Relaxed structures: YCBr

Sheets with different numbers of (001) layers were taken from layered YCBr, stacked as in the bulk. Indices refer to the conventional cell of the ordered crystal (C2/m). Each sheet stands free in vacuum, and its atoms and in-plane lattice relaxed.

A sheet of YCBr (C2/m), 1 layer, relaxed in PBE+D3(BJ) (VASP):
6
Lattice="3.7561 0 0 -1.878 3.454 0 0 0 19.6648" pbc="T T F"
Br 1.878 1.507 6.484
Y 0 2.598 8.37
C 0 0.549 9.453
C 1.878 2.905 10.212
Y 1.878 0.856 11.295
Br 0 1.947 13.18

A sheet of YCBr (C2/m), 2 layers, relaxed in PBE+D3(BJ) (VASP):
12
Lattice="3.7546 0 0 -1.8773 3.4547 0 0 0 29.4527" pbc="T T F"
Br 1.877 1.515 6.474
Y 0 2.606 8.359
C 0 0.557 9.441
C 1.877 2.914 10.2
Y 1.877 0.865 11.282
Br 0 1.959 13.16
Br 1.877 3.167 16.293
Y 1.877 0.805 18.171
C 0 2.211 19.253
C 0 1.113 20.012
Y 1.877 2.519 21.094
Br 1.877 0.156 22.979
